Relaxed structures: MnNiN2

Films of MnNiN2 with (110) faces were cut to different thicknesses. Each has the bulk's composition, and bare surfaces. The in-plane lattice was held at the bulk's, and all atoms relaxed.

MnNiN2 (I-42d), relaxed in r2SCAN+rVV10:
{"group": "I-42d", "cell": {"a": 4.265, "c": 8.414}, "sites": [["Mn", "4b", 0, 0, 0.5], ["N", "8d", 0.2261, 0.75, 0.625], ["Ni", "4a", 0, 0, 0]]}

The (110) surface of MnNiN2 (I-42d), 4.5 Å film, relaxed in r2SCAN:
12
Lattice="5.188 0.0125 0 -1.676 4.9099 0 0 0 16.1412" pbc="T T F"
N 2.629 1.664 6.469
N -0.778 4.288 6.61
Mn 2.471 0.069 6.776
Ni 4.162 2.523 6.771
N 1.865 4.323 8.032
N 0.031 1.752 8.11
Ni 1.852 2.393 8.071
Mn -1.604 4.859 8.071
Ni 2.481 0.166 9.37
Mn 4.251 2.563 9.365
N -0.796 4.263 9.531
N 2.794 1.895 9.672

The (110) surface of MnNiN2 (I-42d), 4.5 Å film, relaxed in PBEsol:
12
Lattice="5.1731 0.0002 0 -1.6828 4.8917 0 0 0 16.1412" pbc="T T F"
N 2.605 1.667 6.476
N -0.787 4.265 6.6
Mn 2.464 0.062 6.778
Ni 4.145 2.496 6.794
N 1.86 4.296 8.027
N 0.033 1.735 8.115
Ni 1.835 2.382 8.071
Mn -1.601 4.834 8.071
Ni 2.479 0.161 9.347
Mn 4.233 2.542 9.363
N -0.799 4.249 9.542
N 2.762 1.886 9.665

The (110) surface of MnNiN2 (I-42d), 4.5 Å film, relaxed in r2SCAN+rVV10:
12
Lattice="5.1767 0.0112 0 -1.6735 4.8987 0 0 0 16.1412" pbc="T T F"
N 2.618 1.661 6.467
N -0.781 4.276 6.607
Mn 2.465 0.066 6.773
Ni 4.154 2.511 6.773
N 1.859 4.311 8.03
N 0.032 1.749 8.112
Ni 1.847 2.387 8.071
Mn -1.601 4.847 8.071
Ni 2.481 0.165 9.368
Mn 4.242 2.558 9.369
N -0.795 4.258 9.534
N 2.784 1.893 9.674

The (110) surface of MnNiN2 (I-42d), 6.0 Å film, relaxed in r2SCAN:
16
Lattice="5.188 0.0125 0 -1.676 4.9099 0 0 0 17.6435" pbc="T T F"
N 2.655 1.703 6.451
N -0.772 4.338 6.564
Ni 4.179 2.572 6.804
Mn 2.459 0.128 6.88
Mn 0.071 0.017 8.014
Ni 1.794 2.37 8.012
N 1.907 4.312 8.019
N -0.001 1.789 8.146
N -0.839 4.244 9.497
N 2.745 1.857 9.625
Mn -0.767 2.472 9.63
Ni 0.956 4.825 9.631
Ni 5.017 0.117 10.839
Mn 1.621 2.583 10.764
N 0.066 1.883 11.08
N 1.817 4.157 11.193

The (110) surface of MnNiN2 (I-42d), 6.0 Å film, relaxed in PBEsol:
16
Lattice="5.1731 0.0002 0 -1.6828 4.8917 0 0 0 17.6435" pbc="T T F"
N 2.644 1.7 6.475
N -0.786 4.328 6.548
Ni 4.164 2.562 6.84
Mn 2.445 0.123 6.91
Mn 0.072 0.008 8.009
Ni 1.78 2.358 8.029
N 1.898 4.273 8.034
N -0.001 1.77 8.16
N -0.842 4.216 9.484
N 2.739 1.827 9.609
Mn -0.77 2.454 9.635
Ni 0.938 4.804 9.615
Mn 1.604 2.568 10.733
Ni 5.006 0.116 10.804
N 0.055 1.882 11.096
N 1.803 4.146 11.168

The (110) surface of MnNiN2 (I-42d), 6.0 Å film, relaxed in r2SCAN+rVV10:
16
Lattice="5.1767 0.0112 0 -1.6735 4.8987 0 0 0 17.6435" pbc="T T F"
N 2.649 1.698 6.448
N -0.776 4.329 6.56
Ni 4.172 2.564 6.806
Mn 2.453 0.126 6.881
Mn 0.071 0.016 8.014
Ni 1.792 2.366 8.011
N 1.9 4.3 8.024
N 0 1.786 8.149
N -0.837 4.235 9.495
N 2.736 1.851 9.62
Mn -0.766 2.466 9.63
Ni 0.955 4.815 9.633
Ni 5.009 0.114 10.837
Mn 1.617 2.575 10.763
N 0.061 1.88 11.084
N 1.812 4.147 11.195

The (110) surface of MnNiN2 (I-42d), 7.5 Å film, relaxed in r2SCAN:
20
Lattice="5.188 0.0125 0 -1.676 4.9099 0 0 0 19.1458" pbc="T T F"
N 2.677 1.599 6.419
N -0.819 4.291 6.574
Ni 4.17 2.519 6.801
Mn 2.422 0.059 6.904
Ni 1.818 2.346 7.957
Mn -1.658 4.871 8.012
N 1.846 4.265 8.085
N -0.006 1.759 8.171
N -0.895 4.239 9.499
Ni 2.487 0.083 9.573
N 2.644 1.941 9.647
Mn 4.317 2.491 9.573
N 0.091 1.895 10.975
Mn 1.799 2.457 11.134
N 1.835 4.251 11.061
Ni -1.547 4.889 11.189
Mn 2.488 0.152 12.242
Ni 4.242 2.621 12.345
N 2.62 1.852 12.572
N -0.561 4.32 12.727

The (110) surface of MnNiN2 (I-42d), 7.5 Å film, relaxed in PBEsol:
20
Lattice="5.1731 0.0002 0 -1.6828 4.8917 0 0 0 19.1458" pbc="T T F"
N 2.672 1.59 6.432
N -0.831 4.276 6.567
Ni 4.159 2.503 6.841
Mn 2.407 0.052 6.942
Ni 1.807 2.326 7.951
Mn -1.665 4.85 8.01
N 1.835 4.226 8.108
N 0.002 1.747 8.197
N -0.91 4.24 9.507
Ni 2.482 0.074 9.573
N 2.612 1.927 9.639
Mn 4.285 2.479 9.573
N 0.094 1.876 10.949
N 1.836 4.228 11.038
Mn 1.79 2.443 11.136
Ni -1.549 4.872 11.194
Mn 2.479 0.153 12.204
Ni 4.222 2.591 12.304
N 2.605 1.84 12.579
N -0.572 4.294 12.714

The (110) surface of MnNiN2 (I-42d), 7.5 Å film, relaxed in r2SCAN+rVV10:
20
Lattice="5.1767 0.0112 0 -1.6735 4.8987 0 0 0 19.1458" pbc="T T F"
N 2.672 1.592 6.415
N -0.823 4.282 6.573
Ni 4.163 2.511 6.806
Mn 2.416 0.054 6.906
Ni 1.816 2.338 7.955
Mn -1.657 4.858 8.013
N 1.837 4.252 8.092
N -0.003 1.755 8.175
N -0.897 4.233 9.502
Ni 2.48 0.083 9.573
N 2.634 1.937 9.644
Mn 4.306 2.485 9.573
N 0.091 1.887 10.971
Mn 1.795 2.453 11.133
N 1.832 4.245 11.054
Ni -1.542 4.876 11.191
Mn 2.486 0.153 12.24
Ni 4.235 2.611 12.34
N 2.612 1.852 12.573
N -0.558 4.309 12.731

The (110) surface of MnNiN2 (I-42d), 9.0 Å film, relaxed in r2SCAN:
24
Lattice="5.188 0.0125 0 -1.676 4.9099 0 0 0 20.6482" pbc="T T F"
N 2.686 1.633 6.415
N -0.789 4.318 6.578
Ni 4.178 2.552 6.796
Mn 2.451 0.086 6.888
Mn 0.064 0.013 8.028
Ni 1.828 2.355 7.965
N 1.906 4.269 8.028
N 0.005 1.805 8.165
Ni 2.569 0.048 9.507
N -0.872 4.291 9.531
Mn -0.845 2.518 9.584
N 2.664 1.948 9.651
N 0.07 1.942 10.997
Ni 5.163 0.054 11.141
Mn 1.749 2.524 11.064
N 1.722 4.297 11.117
N 2.599 1.811 12.484
Mn 2.658 0.02 12.621
N -0.688 4.263 12.62
Ni -0.766 2.348 12.684
Mn 5.045 0.092 13.76
Ni 1.584 2.546 13.852
N 1.805 4.324 14.07
N 0.092 1.627 14.233

The (110) surface of MnNiN2 (I-42d), 9.0 Å film, relaxed in PBEsol:
24
Lattice="5.1731 0.0002 0 -1.6828 4.8917 0 0 0 20.6482" pbc="T T F"
N 2.669 1.637 6.435
N -0.799 4.301 6.575
Ni 4.164 2.534 6.838
Mn 2.44 0.083 6.916
Mn 0.067 0.011 8.029
Ni 1.814 2.341 7.973
N 1.899 4.238 8.047
N 0.011 1.792 8.192
Ni 2.564 0.03 9.51
N -0.881 4.282 9.536
N 2.642 1.922 9.647
Mn -0.852 2.512 9.594
N 0.056 1.922 11.002
Ni 5.15 0.03 11.139
Mn 1.734 2.512 11.054
N 1.705 4.282 11.112
N 2.597 1.792 12.457
Mn 2.653 0.011 12.619
N -0.688 4.238 12.602
Ni -0.772 2.341 12.675
Mn 5.027 0.083 13.732
Ni 1.577 2.534 13.81
N 1.787 4.301 14.073
N 0.083 1.637 14.214

The (110) surface of MnNiN2 (I-42d), 9.0 Å film, relaxed in r2SCAN+rVV10:
24
Lattice="5.1767 0.0112 0 -1.6735 4.8987 0 0 0 20.6482" pbc="T T F"
N 2.68 1.628 6.413
N -0.792 4.307 6.58
Ni 4.173 2.542 6.801
Mn 2.446 0.082 6.891
Mn 0.063 0.013 8.031
Ni 1.826 2.347 7.965
N 1.9 4.255 8.036
N 0.009 1.803 8.171
Ni 2.563 0.049 9.507
N -0.872 4.285 9.536
Mn -0.846 2.515 9.585
N 2.653 1.945 9.65
N 0.065 1.94 10.998
Ni 5.151 0.055 11.141
Mn 1.742 2.52 11.063
N 1.716 4.291 11.112
N 2.597 1.808 12.477
Mn 2.652 0.019 12.617
N -0.688 4.25 12.612
Ni -0.762 2.342 12.684
Mn 5.035 0.087 13.757
Ni 1.585 2.536 13.847
N 1.796 4.313 14.068
N 0.092 1.622 14.235
